Relaxed structures: Sr2Ag2PAs

Hydrostatic pressure was applied to Sr2Ag2PAs. The atoms and the lattice relaxed at each pressure.

Sr2Ag2PAs (P-6m2), relaxed in HSE06 (our DFT code):
{"group": "P-6m2", "cell": {"a": 4.485, "c": 8.354}, "sites": [["Ag", "1c", "1/3", "2/3", 0], ["Ag", "1f", "2/3", "1/3", 0.5], ["As", "1d", "1/3", "2/3", 0.5], ["P", "1e", "2/3", "1/3", 0], ["Sr", "2g", 0, 0, 0.2465]]}

Sr2Ag2PAs (P-6m2), relaxed in optB86b-vdW (VASP):
{"group": "P-6m2", "cell": {"a": 4.474, "c": 8.243}, "sites": [["Ag", "1c", "1/3", "2/3", 0], ["Ag", "1f", "2/3", "1/3", 0.5], ["As", "1d", "1/3", "2/3", 0.5], ["P", "1e", "2/3", "1/3", 0], ["Sr", "2g", 0, 0, 0.2462]]}

Sr2Ag2PAs (P-6m2), relaxed in r2SCAN+D4 (VASP):
{"group": "P-6m2", "cell": {"a": 4.462, "c": 8.3}, "sites": [["Ag", "1c", "1/3", "2/3", 0], ["Ag", "1f", "2/3", "1/3", 0.5], ["As", "1d", "1/3", "2/3", 0.5], ["P", "1e", "2/3", "1/3", 0], ["Sr", "2g", 0, 0, 0.2467]]}

Sr2Ag2PAs (P-6m2), relaxed in TM (VASP):
{"group": "P-6m2", "cell": {"a": 4.459, "c": 8.163}, "sites": [["Ag", "1c", "1/3", "2/3", 0], ["Ag", "1f", "2/3", "1/3", 0.5], ["As", "1d", "1/3", "2/3", 0.5], ["P", "1e", "2/3", "1/3", 0], ["Sr", "2g", 0, 0, 0.2465]]}

Sr2Ag2PAs (P-6m2), relaxed in r2SCAN0 (VASP):
{"group": "P-6m2", "cell": {"a": 4.468, "c": 8.322}, "sites": [["Ag", "1c", "1/3", "2/3", 0], ["Ag", "1f", "2/3", "1/3", 0.5], ["As", "1d", "1/3", "2/3", 0.5], ["P", "1e", "2/3", "1/3", 0], ["Sr", "2g", 0, 0, 0.2468]]}

Sr2Ag2PAs (P-6m2), at 1 GPa, relaxed in HSE06 (our DFT code):
{"group": "P-6m2", "cell": {"a": 4.467, "c": 8.267}, "sites": [["Ag", "1c", "1/3", "2/3", 0], ["Ag", "1f", "2/3", "1/3", 0.5], ["As", "1d", "1/3", "2/3", 0.5], ["P", "1e", "2/3", "1/3", 0], ["Sr", "2g", 0, 0, 0.2465]]}

Sr2Ag2PAs (P-6m2), at 1 GPa, relaxed in PBEsol (our DFT code):
{"group": "P-6m2", "cell": {"a": 4.408, "c": 8.168}, "sites": [["Ag", "1c", "1/3", "2/3", 0], ["Ag", "1f", "2/3", "1/3", 0.5], ["As", "1d", "1/3", "2/3", 0.5], ["P", "1e", "2/3", "1/3", 0], ["Sr", "2g", 0, 0, 0.2464]]}

Sr2Ag2PAs (P-6m2), at 1 GPa, relaxed in r2SCAN (our DFT code):
{"group": "P-6m2", "cell": {"a": 4.458, "c": 8.263}, "sites": [["Ag", "1c", "1/3", "2/3", 0], ["Ag", "1f", "2/3", "1/3", 0.5], ["As", "1d", "1/3", "2/3", 0.5], ["P", "1e", "2/3", "1/3", 0], ["Sr", "2g", 0, 0, 0.2467]]}

Sr2Ag2PAs (P-6m2), at 1 GPa, relaxed in r2SCAN+D4 (VASP):
{"group": "P-6m2", "cell": {"a": 4.446, "c": 8.22}, "sites": [["Ag", "1c", "1/3", "2/3", 0], ["Ag", "1f", "2/3", "1/3", 0.5], ["As", "1d", "1/3", "2/3", 0.5], ["P", "1e", "2/3", "1/3", 0], ["Sr", "2g", 0, 0, 0.2467]]}

Sr2Ag2PAs (P-6m2), at 1 GPa, relaxed in TM (VASP):
{"group": "P-6m2", "cell": {"a": 4.444, "c": 8.081}, "sites": [["Ag", "1c", "1/3", "2/3", 0], ["Ag", "1f", "2/3", "1/3", 0.5], ["As", "1d", "1/3", "2/3", 0.5], ["P", "1e", "2/3", "1/3", 0], ["Sr", "2g", 0, 0, 0.2465]]}

Sr2Ag2PAs (P-6m2), at 1 GPa, relaxed in r2SCAN0 (VASP):
{"group": "P-6m2", "cell": {"a": 4.451, "c": 8.241}, "sites": [["Ag", "1c", "1/3", "2/3", 0], ["Ag", "1f", "2/3", "1/3", 0.5], ["As", "1d", "1/3", "2/3", 0.5], ["P", "1e", "2/3", "1/3", 0], ["Sr", "2g", 0, 0, 0.2468]]}

Sr2Ag2PAs (P-6m2), at 2 GPa, relaxed in HSE06 (our DFT code):
{"group": "P-6m2", "cell": {"a": 4.451, "c": 8.186}, "sites": [["Ag", "1c", "1/3", "2/3", 0], ["Ag", "1f", "2/3", "1/3", 0.5], ["As", "1d", "1/3", "2/3", 0.5], ["P", "1e", "2/3", "1/3", 0], ["Sr", "2g", 0, 0, 0.2465]]}

Sr2Ag2PAs (P-6m2), at 2 GPa, relaxed in PBEsol (our DFT code):
{"group": "P-6m2", "cell": {"a": 4.394, "c": 8.081}, "sites": [["Ag", "1c", "1/3", "2/3", 0], ["Ag", "1f", "2/3", "1/3", 0.5], ["As", "1d", "1/3", "2/3", 0.5], ["P", "1e", "2/3", "1/3", 0], ["Sr", "2g", 0, 0, 0.2465]]}

Sr2Ag2PAs (P-6m2), at 2 GPa, relaxed in r2SCAN (our DFT code):
{"group": "P-6m2", "cell": {"a": 4.442, "c": 8.186}, "sites": [["Ag", "1c", "1/3", "2/3", 0], ["Ag", "1f", "2/3", "1/3", 0.5], ["As", "1d", "1/3", "2/3", 0.5], ["P", "1e", "2/3", "1/3", 0], ["Sr", "2g", 0, 0, 0.2467]]}

Sr2Ag2PAs (P-6m2), at 2 GPa, relaxed in r2SCAN+D4 (VASP):
{"group": "P-6m2", "cell": {"a": 4.431, "c": 8.145}, "sites": [["Ag", "1c", "1/3", "2/3", 0], ["Ag", "1f", "2/3", "1/3", 0.5], ["As", "1d", "1/3", "2/3", 0.5], ["P", "1e", "2/3", "1/3", 0], ["Sr", "2g", 0, 0, 0.2467]]}

Sr2Ag2PAs (P-6m2), at 2 GPa, relaxed in TM (VASP):
{"group": "P-6m2", "cell": {"a": 4.43, "c": 8.002}, "sites": [["Ag", "1c", "1/3", "2/3", 0], ["Ag", "1f", "2/3", "1/3", 0.5], ["As", "1d", "1/3", "2/3", 0.5], ["P", "1e", "2/3", "1/3", 0], ["Sr", "2g", 0, 0, 0.2464]]}

Sr2Ag2PAs (P-6m2), at 2 GPa, relaxed in r2SCAN0 (VASP):
{"group": "P-6m2", "cell": {"a": 4.436, "c": 8.166}, "sites": [["Ag", "1c", "1/3", "2/3", 0], ["Ag", "1f", "2/3", "1/3", 0.5], ["As", "1d", "1/3", "2/3", 0.5], ["P", "1e", "2/3", "1/3", 0], ["Sr", "2g", 0, 0, 0.2468]]}

Sr2Ag2PAs (P-6m2), at 3 GPa, relaxed in HSE06 (our DFT code):
{"group": "P-6m2", "cell": {"a": 4.437, "c": 8.108}, "sites": [["Ag", "1c", "1/3", "2/3", 0], ["Ag", "1f", "2/3", "1/3", 0.5], ["As", "1d", "1/3", "2/3", 0.5], ["P", "1e", "2/3", "1/3", 0], ["Sr", "2g", 0, 0, 0.2465]]}

Sr2Ag2PAs (P-6m2), at 3 GPa, relaxed in PBEsol (our DFT code):
{"group": "P-6m2", "cell": {"a": 4.382, "c": 8.004}, "sites": [["Ag", "1c", "1/3", "2/3", 0], ["Ag", "1f", "2/3", "1/3", 0.5], ["As", "1d", "1/3", "2/3", 0.5], ["P", "1e", "2/3", "1/3", 0], ["Sr", "2g", 0, 0, 0.2465]]}

Sr2Ag2PAs (P-6m2), at 3 GPa, relaxed in r2SCAN (our DFT code):
{"group": "P-6m2", "cell": {"a": 4.428, "c": 8.113}, "sites": [["Ag", "1c", "1/3", "2/3", 0], ["Ag", "1f", "2/3", "1/3", 0.5], ["As", "1d", "1/3", "2/3", 0.5], ["P", "1e", "2/3", "1/3", 0], ["Sr", "2g", 0, 0, 0.2467]]}

Sr2Ag2PAs (P-6m2), at 3 GPa, relaxed in r2SCAN+D4 (VASP):
{"group": "P-6m2", "cell": {"a": 4.417, "c": 8.073}, "sites": [["Ag", "1c", "1/3", "2/3", 0], ["Ag", "1f", "2/3", "1/3", 0.5], ["As", "1d", "1/3", "2/3", 0.5], ["P", "1e", "2/3", "1/3", 0], ["Sr", "2g", 0, 0, 0.2467]]}

Sr2Ag2PAs (P-6m2), at 3 GPa, relaxed in TM (VASP):
{"group": "P-6m2", "cell": {"a": 4.418, "c": 7.928}, "sites": [["Ag", "1c", "1/3", "2/3", 0], ["Ag", "1f", "2/3", "1/3", 0.5], ["As", "1d", "1/3", "2/3", 0.5], ["P", "1e", "2/3", "1/3", 0], ["Sr", "2g", 0, 0, 0.2465]]}

Sr2Ag2PAs (P-6m2), at 3 GPa, relaxed in r2SCAN0 (VASP):
{"group": "P-6m2", "cell": {"a": 4.422, "c": 8.094}, "sites": [["Ag", "1c", "1/3", "2/3", 0], ["Ag", "1f", "2/3", "1/3", 0.5], ["As", "1d", "1/3", "2/3", 0.5], ["P", "1e", "2/3", "1/3", 0], ["Sr", "2g", 0, 0, 0.2468]]}

Sr2Ag2PAs (P-6m2), at 4 GPa, relaxed in HSE06 (our DFT code):
{"group": "P-6m2", "cell": {"a": 4.423, "c": 8.035}, "sites": [["Ag", "1c", "1/3", "2/3", 0], ["Ag", "1f", "2/3", "1/3", 0.5], ["As", "1d", "1/3", "2/3", 0.5], ["P", "1e", "2/3", "1/3", 0], ["Sr", "2g", 0, 0, 0.2465]]}

Sr2Ag2PAs (P-6m2), at 4 GPa, relaxed in PBEsol (our DFT code):
{"group": "P-6m2", "cell": {"a": 4.37, "c": 7.932}, "sites": [["Ag", "1c", "1/3", "2/3", 0], ["Ag", "1f", "2/3", "1/3", 0.5], ["As", "1d", "1/3", "2/3", 0.5], ["P", "1e", "2/3", "1/3", 0], ["Sr", "2g", 0, 0, 0.2465]]}

Sr2Ag2PAs (P-6m2), at 4 GPa, relaxed in r2SCAN (our DFT code):
{"group": "P-6m2", "cell": {"a": 4.416, "c": 8.043}, "sites": [["Ag", "1c", "1/3", "2/3", 0], ["Ag", "1f", "2/3", "1/3", 0.5], ["As", "1d", "1/3", "2/3", 0.5], ["P", "1e", "2/3", "1/3", 0], ["Sr", "2g", 0, 0, 0.2467]]}

Sr2Ag2PAs (P-6m2), at 4 GPa, relaxed in optB86b-vdW (VASP):
{"group": "P-6m2", "cell": {"a": 4.417, "c": 7.922}, "sites": [["Ag", "1c", "1/3", "2/3", 0], ["Ag", "1f", "2/3", "1/3", 0.5], ["As", "1d", "1/3", "2/3", 0.5], ["P", "1e", "2/3", "1/3", 0], ["Sr", "2g", 0, 0, 0.2464]]}

Sr2Ag2PAs (P-6m2), at 4 GPa, relaxed in r2SCAN+D4 (VASP):
{"group": "P-6m2", "cell": {"a": 4.405, "c": 8.005}, "sites": [["Ag", "1c", "1/3", "2/3", 0], ["Ag", "1f", "2/3", "1/3", 0.5], ["As", "1d", "1/3", "2/3", 0.5], ["P", "1e", "2/3", "1/3", 0], ["Sr", "2g", 0, 0, 0.2467]]}

Sr2Ag2PAs (P-6m2), at 4 GPa, relaxed in TM (VASP):
{"group": "P-6m2", "cell": {"a": 4.406, "c": 7.857}, "sites": [["Ag", "1c", "1/3", "2/3", 0], ["Ag", "1f", "2/3", "1/3", 0.5], ["As", "1d", "1/3", "2/3", 0.5], ["P", "1e", "2/3", "1/3", 0], ["Sr", "2g", 0, 0, 0.2465]]}

Sr2Ag2PAs (P-6m2), at 4 GPa, relaxed in r2SCAN0 (VASP):
{"group": "P-6m2", "cell": {"a": 4.41, "c": 8.026}, "sites": [["Ag", "1c", "1/3", "2/3", 0], ["Ag", "1f", "2/3", "1/3", 0.5], ["As", "1d", "1/3", "2/3", 0.5], ["P", "1e", "2/3", "1/3", 0], ["Sr", "2g", 0, 0, 0.2468]]}
